Relaxed structures: V2O3

Films of V2O3 with (0001) faces were cut to different thicknesses. Each has the bulk's composition, and bare surfaces. The in-plane lattice was held at the bulk's, and all atoms relaxed.

The (0001) surface of V2O3 (R-3c), 7.1 Å film, spin-polarized, relaxed in PBEsol (Quantum ESPRESSO):
15
Lattice="4.7721 0 0 -2.386 4.1327 0 0 0 19.937" pbc="T T F"
V 1.193 3.444 6.992
O -0.351 0.741 7.611
O 2.01 2 7.611
O -0.466 3.458 7.611
V -1.193 2.066 8.733
V 1.193 0.689 8.837
O 2.797 0.712 9.969
O 0.371 2.066 9.969
O -1.975 3.421 9.969
V 1.193 3.444 11.1
V -1.193 2.066 11.204
O 4.306 0.674 12.326
O 2.01 2.133 12.326
O -0.351 3.392 12.326
V 1.193 0.689 12.945
